Relaxed structures: C13H6F4O4S

In C13H6F4O4S, every S atom was replaced by Se or Te. Each began in the structure of C13H6F4O4S, and the atoms and the lattice relaxed within its symmetry.

C13H6F4O4S (P212121), relaxed in rVV10 (our DFT code):
{"group": "P2_12_12_1", "cell": {"a": 6.15, "b": 7.351, "c": 26.279}, "sites": [["C", "4a", 0.1243, 0.7535, 0.7606], ["C", "4a", 0.1717, 0.3481, 0.2448], ["C", "4a", 0.1931, 0.8561, 0.846], ["C", "4a", 0.2083, 0.7845, 0.0999], ["C", "4a", 0.2093, 0.7575, 0.0474], ["C", "4a", 0.2127, 0.0159, 0.8788], ["C", "4a", 0.2139, 0.9607, 0.1192], ["C", "4a", 0.2152, 0.905, 0.0139], ["C", "4a", 0.218, 0.0196, 0.9315], ["C", "4a", 0.2201, 0.1085, 0.0862], ["C", "4a", 0.2215, 0.0821, 0.0335], ["C", "4a", 0.2235, 0.3317, 0.915], ["C", "4a", 0.2238, 0.1986, 0.9515], ["F", "4a", 0.2044, 0.6412, 0.1321], ["F", "4a", 0.2057, 0.5862, 0.0284], ["F", "4a", 0.2137, 0.988, 0.1701], ["F", "4a", 0.2233, 0.2794, 0.1049], ["H", "4a", 0.0043, 0.6633, 0.7784], ["H", "4a", 0.0494, 0.8233, 0.7283], ["H", "4a", 0.0494, 0.2539, 0.2296], ["H", "4a", 0.1011, 0.4236, 0.2767], ["H", "4a", 0.2134, 0.4448, 0.2144], ["H", "4a", 0.2261, 0.4784, 0.9197], ["O", "4a", 0.1708, 0.9031, 0.7964], ["O", "4a", 0.1917, 0.6983, 0.8617], ["O", "4a", 0.2147, 0.8671, 0.9621], ["O", "4a", 0.2285, 0.235, 0.0032], ["S", "4a", 0.2165, 0.238, 0.8549]]}

C13H6F4O4Se (P212121), relaxed in rVV10 (our DFT code) (doubtful):
{"group": "P2_12_12_1", "cell": {"a": 6.225, "b": 7.354, "c": 26.437}, "sites": [["C", "4a", 0.1295, 0.7548, 0.7627], ["C", "4a", 0.1688, 0.3455, 0.2466], ["C", "4a", 0.1963, 0.8567, 0.8479], ["C", "4a", 0.2113, 0.7797, 0.0991], ["C", "4a", 0.2117, 0.7552, 0.0468], ["C", "4a", 0.2158, 0.0168, 0.88], ["C", "4a", 0.2175, 0.9548, 0.1191], ["C", "4a", 0.2183, 0.9043, 0.0141], ["C", "4a", 0.2214, 0.0238, 0.9321], ["C", "4a", 0.2239, 0.1039, 0.0868], ["C", "4a", 0.2254, 0.0799, 0.0344], ["C", "4a", 0.2279, 0.2027, 0.9531], ["C", "4a", 0.2279, 0.343, 0.9194], ["F", "4a", 0.207, 0.5849, 0.0274], ["F", "4a", 0.2073, 0.6348, 0.1306], ["F", "4a", 0.2179, 0.9794, 0.1698], ["F", "4a", 0.2272, 0.2741, 0.1059], ["H", "4a", 0.0115, 0.6639, 0.7803], ["H", "4a", 0.0498, 0.2505, 0.2311], ["H", "4a", 0.0551, 0.8247, 0.7306], ["H", "4a", 0.0965, 0.4198, 0.2782], ["H", "4a", 0.2099, 0.4429, 0.2165], ["H", "4a", 0.2311, 0.4879, 0.9271], ["O", "4a", 0.175, 0.9037, 0.7983], ["O", "4a", 0.1945, 0.6985, 0.8632], ["O", "4a", 0.2177, 0.8703, 0.9624], ["O", "4a", 0.2333, 0.2337, 0.005], ["Se", "4a", 0.22, 0.257, 0.8527]]}

C13H6F4O4Se (P212121), relaxed in r2SCAN+D3(BJ) (our DFT code):
{"group": "P2_12_12_1", "cell": {"a": 6.233, "b": 7.344, "c": 26.49}, "sites": [["C", "4a", 0.1295, 0.7594, 0.7645], ["C", "4a", 0.17, 0.3406, 0.2487], ["C", "4a", 0.1952, 0.8588, 0.8486], ["C", "4a", 0.2128, 0.7855, 0.0978], ["C", "4a", 0.2129, 0.7601, 0.046], ["C", "4a", 0.2153, 0.0183, 0.8806], ["C", "4a", 0.2184, 0.9602, 0.1174], ["C", "4a", 0.2188, 0.908, 0.0134], ["C", "4a", 0.2212, 0.025, 0.9323], ["C", "4a", 0.2238, 0.1082, 0.0852], ["C", "4a", 0.2251, 0.0831, 0.0333], ["C", "4a", 0.2272, 0.3422, 0.9191], ["C", "4a", 0.2274, 0.2035, 0.9529], ["F", "4a", 0.2088, 0.5917, 0.0272], ["F", "4a", 0.2097, 0.6431, 0.129], ["F", "4a", 0.2192, 0.9854, 0.1673], ["F", "4a", 0.2267, 0.2763, 0.1037], ["H", "4a", 0.0123, 0.6687, 0.7818], ["H", "4a", 0.0516, 0.2461, 0.2337], ["H", "4a", 0.0564, 0.8287, 0.7326], ["H", "4a", 0.0997, 0.4146, 0.2802], ["H", "4a", 0.2101, 0.4373, 0.2189], ["H", "4a", 0.2305, 0.4865, 0.9266], ["O", "4a", 0.1745, 0.9059, 0.7998], ["O", "4a", 0.1927, 0.7021, 0.8636], ["O", "4a", 0.2183, 0.8737, 0.9624], ["O", "4a", 0.2323, 0.2352, 0.004], ["Se", "4a", 0.2191, 0.2551, 0.8537]]}

C13H6F4O4Se (P212121), relaxed in HSE06+D3(BJ) (our DFT code):
{"group": "P2_12_12_1", "cell": {"a": 6.467, "b": 7.398, "c": 26.39}, "sites": [["C", "4a", 0.1372, 0.7567, 0.7655], ["C", "4a", 0.1662, 0.3362, 0.2495], ["C", "4a", 0.1942, 0.8596, 0.8491], ["C", "4a", 0.2096, 0.7655, 0.0459], ["C", "4a", 0.2106, 0.7902, 0.0978], ["C", "4a", 0.2132, 0.02, 0.8806], ["C", "4a", 0.2167, 0.9125, 0.0135], ["C", "4a", 0.2186, 0.963, 0.1175], ["C", "4a", 0.2193, 0.0273, 0.9324], ["C", "4a", 0.2249, 0.1103, 0.0854], ["C", "4a", 0.2251, 0.0859, 0.0334], ["C", "4a", 0.2275, 0.2048, 0.9529], ["C", "4a", 0.2283, 0.3406, 0.9186], ["F", "4a", 0.2028, 0.5999, 0.027], ["F", "4a", 0.2055, 0.6494, 0.1287], ["F", "4a", 0.2204, 0.9871, 0.1673], ["F", "4a", 0.23, 0.2755, 0.1043], ["H", "4a", 0.0289, 0.6628, 0.783], ["H", "4a", 0.0577, 0.2397, 0.2333], ["H", "4a", 0.0624, 0.8211, 0.7333], ["H", "4a", 0.0924, 0.4043, 0.2812], ["H", "4a", 0.2019, 0.4363, 0.2204], ["H", "4a", 0.2326, 0.4841, 0.9257], ["O", "4a", 0.1742, 0.9028, 0.8003], ["O", "4a", 0.193, 0.7059, 0.8649], ["O", "4a", 0.2155, 0.8791, 0.9626], ["O", "4a", 0.2334, 0.2355, 0.0039], ["Se", "4a", 0.219, 0.253, 0.8533]]}

C13H6F4O4Se (P212121), relaxed in LDA (SIESTA):
{"group": "P2_12_12_1", "cell": {"a": 5.796, "b": 7.128, "c": 26.042}, "sites": [["C", "4a", 0.1177, 0.7538, 0.7613], ["C", "4a", 0.1717, 0.3559, 0.2449], ["C", "4a", 0.1979, 0.8557, 0.8456], ["C", "4a", 0.2148, 0.7761, 0.1016], ["C", "4a", 0.2153, 0.7487, 0.0481], ["C", "4a", 0.2198, 0.9589, 0.1216], ["C", "4a", 0.2208, 0.0192, 0.8787], ["C", "4a", 0.2212, 0.9023, 0.0141], ["C", "4a", 0.2251, 0.0237, 0.9321], ["C", "4a", 0.2255, 0.1125, 0.0881], ["C", "4a", 0.2276, 0.0853, 0.0346], ["C", "4a", 0.2291, 0.3548, 0.9187], ["C", "4a", 0.23, 0.2094, 0.9535], ["F", "4a", 0.2124, 0.5743, 0.0292], ["F", "4a", 0.2136, 0.6297, 0.1338], ["F", "4a", 0.2193, 0.9864, 0.1725], ["F", "4a", 0.2272, 0.2874, 0.1063], ["H", "4a", 0.0152, 0.1612, 0.7198], ["H", "4a", 0.037, 0.8259, 0.7274], ["H", "4a", 0.0381, 0.2592, 0.2282], ["H", "4a", 0.093, 0.4341, 0.278], ["H", "4a", 0.2216, 0.4587, 0.214], ["H", "4a", 0.2306, 0.5094, 0.9257], ["O", "4a", 0.1718, 0.9049, 0.7959], ["O", "4a", 0.1958, 0.6915, 0.8608], ["O", "4a", 0.2207, 0.8671, 0.9624], ["O", "4a", 0.2343, 0.2417, 0.0052], ["Se", "4a", 0.2227, 0.2656, 0.8516]]}

C13H6F4O4Te (P212121), relaxed in rVV10 (our DFT code) (doubtful):
{"group": "P2_12_12_1", "cell": {"a": 6.353, "b": 7.379, "c": 26.884}, "sites": [["C", "4a", 0.1353, 0.7479, 0.7677], ["C", "4a", 0.1635, 0.3405, 0.2493], ["C", "4a", 0.2004, 0.8508, 0.8517], ["C", "4a", 0.2141, 0.7489, 0.046], ["C", "4a", 0.2142, 0.7711, 0.0976], ["C", "4a", 0.2175, 0.0123, 0.8824], ["C", "4a", 0.2199, 0.9448, 0.1178], ["C", "4a", 0.2205, 0.8989, 0.0143], ["C", "4a", 0.2234, 0.0228, 0.9336], ["C", "4a", 0.2253, 0.0948, 0.0865], ["C", "4a", 0.2272, 0.0727, 0.035], ["C", "4a", 0.2293, 0.3482, 0.9247], ["C", "4a", 0.2296, 0.2009, 0.9552], ["F", "4a", 0.2088, 0.5797, 0.0266], ["F", "4a", 0.2108, 0.6254, 0.1281], ["F", "4a", 0.221, 0.9667, 0.1679], ["F", "4a", 0.2278, 0.264, 0.1057], ["H", "4a", 0.0294, 0.6507, 0.7858], ["H", "4a", 0.0519, 0.8145, 0.7371], ["H", "4a", 0.0591, 0.2391, 0.2325], ["H", "4a", 0.0791, 0.4089, 0.2795], ["H", "4a", 0.202, 0.4406, 0.2204], ["H", "4a", 0.2329, 0.4889, 0.9364], ["O", "4a", 0.1765, 0.8965, 0.8026], ["O", "4a", 0.2026, 0.6927, 0.8666], ["O", "4a", 0.2204, 0.8688, 0.9634], ["O", "4a", 0.2353, 0.2266, 0.0066], ["Te", "4a", 0.2207, 0.2736, 0.8508]]}

C13H6F4O4Te (P212121), relaxed in vdW-DF3-opt1 (Quantum ESPRESSO):
{"group": "P2_12_12_1", "cell": {"a": 6.205, "b": 7.332, "c": 26.867}, "sites": [["C", "4a", 0.1305, 0.7504, 0.7684], ["C", "4a", 0.165, 0.3394, 0.25], ["C", "4a", 0.1996, 0.8524, 0.8514], ["C", "4a", 0.215, 0.7759, 0.0972], ["C", "4a", 0.2154, 0.7522, 0.0457], ["C", "4a", 0.2177, 0.0142, 0.8822], ["C", "4a", 0.2195, 0.9511, 0.1171], ["C", "4a", 0.221, 0.9024, 0.0137], ["C", "4a", 0.2236, 0.0247, 0.9335], ["C", "4a", 0.2243, 0.1012, 0.0855], ["C", "4a", 0.2267, 0.0776, 0.034], ["C", "4a", 0.2281, 0.3514, 0.9239], ["C", "4a", 0.2289, 0.204, 0.9548], ["F", "4a", 0.2117, 0.5831, 0.0267], ["F", "4a", 0.2123, 0.6315, 0.1278], ["F", "4a", 0.2199, 0.9741, 0.1667], ["F", "4a", 0.2259, 0.2706, 0.1041], ["H", "4a", 0.0218, 0.6528, 0.7869], ["H", "4a", 0.0442, 0.8169, 0.7376], ["H", "4a", 0.058, 0.2377, 0.2328], ["H", "4a", 0.0781, 0.4076, 0.2804], ["H", "4a", 0.2054, 0.4413, 0.2212], ["H", "4a", 0.2312, 0.4941, 0.9352], ["O", "4a", 0.1741, 0.8988, 0.8027], ["O", "4a", 0.2018, 0.6936, 0.866], ["O", "4a", 0.2211, 0.8712, 0.9631], ["O", "4a", 0.234, 0.231, 0.0057], ["Te", "4a", 0.2196, 0.2746, 0.8507]]}

C13H6F4O4Te (P212121), relaxed in r2SCAN+D3(BJ) (our DFT code):
{"group": "P2_12_12_1", "cell": {"a": 6.342, "b": 7.379, "c": 27.176}, "sites": [["C", "4a", 0.1333, 0.7515, 0.7707], ["C", "4a", 0.1622, 0.3276, 0.2522], ["C", "4a", 0.1966, 0.8551, 0.8525], ["C", "4a", 0.2133, 0.7573, 0.0433], ["C", "4a", 0.2136, 0.7802, 0.094], ["C", "4a", 0.2142, 0.0167, 0.8825], ["C", "4a", 0.2187, 0.9531, 0.1137], ["C", "4a", 0.2189, 0.9061, 0.012], ["C", "4a", 0.2209, 0.0273, 0.933], ["C", "4a", 0.2233, 0.1019, 0.0828], ["C", "4a", 0.225, 0.0791, 0.0321], ["C", "4a", 0.2268, 0.3502, 0.9235], ["C", "4a", 0.227, 0.2048, 0.9539], ["F", "4a", 0.2087, 0.5902, 0.0246], ["F", "4a", 0.2104, 0.637, 0.1238], ["F", "4a", 0.2194, 0.9752, 0.1625], ["F", "4a", 0.2255, 0.2688, 0.1012], ["H", "4a", 0.035, 0.6506, 0.7889], ["H", "4a", 0.0448, 0.8134, 0.7409], ["H", "4a", 0.0662, 0.2228, 0.2351], ["H", "4a", 0.0727, 0.3897, 0.282], ["H", "4a", 0.1954, 0.4303, 0.2243], ["H", "4a", 0.231, 0.4902, 0.9348], ["O", "4a", 0.1688, 0.8994, 0.8047], ["O", "4a", 0.2022, 0.699, 0.8672], ["O", "4a", 0.2187, 0.8758, 0.9622], ["O", "4a", 0.2325, 0.2311, 0.0041], ["Te", "4a", 0.2175, 0.2737, 0.8515]]}

C13H6F4O4Te (P212121), relaxed in HSE06+D3(BJ) (our DFT code):
{"group": "P2_12_12_1", "cell": {"a": 6.594, "b": 7.408, "c": 26.673}, "sites": [["C", "4a", 0.1426, 0.754, 0.7688], ["C", "4a", 0.1642, 0.3336, 0.2511], ["C", "4a", 0.1996, 0.8549, 0.852], ["C", "4a", 0.2129, 0.7568, 0.0454], ["C", "4a", 0.2138, 0.7782, 0.0969], ["C", "4a", 0.2163, 0.0164, 0.8827], ["C", "4a", 0.2192, 0.9056, 0.0139], ["C", "4a", 0.2202, 0.9495, 0.1173], ["C", "4a", 0.2218, 0.0263, 0.9338], ["C", "4a", 0.2253, 0.0985, 0.0862], ["C", "4a", 0.2262, 0.0771, 0.0346], ["C", "4a", 0.2285, 0.2031, 0.9553], ["C", "4a", 0.229, 0.3469, 0.9243], ["F", "4a", 0.2067, 0.5923, 0.026], ["F", "4a", 0.21, 0.6356, 0.1268], ["F", "4a", 0.2217, 0.9701, 0.1666], ["F", "4a", 0.229, 0.2627, 0.1054], ["H", "4a", 0.0405, 0.657, 0.7864], ["H", "4a", 0.0637, 0.2339, 0.2343], ["H", "4a", 0.0643, 0.8186, 0.7377], ["H", "4a", 0.0846, 0.4003, 0.2817], ["H", "4a", 0.1999, 0.4336, 0.2224], ["H", "4a", 0.2329, 0.4864, 0.9357], ["O", "4a", 0.1789, 0.8984, 0.8035], ["O", "4a", 0.2006, 0.7006, 0.8672], ["O", "4a", 0.2187, 0.8769, 0.9634], ["O", "4a", 0.2338, 0.2277, 0.0062], ["Te", "4a", 0.2204, 0.2712, 0.8512]]}
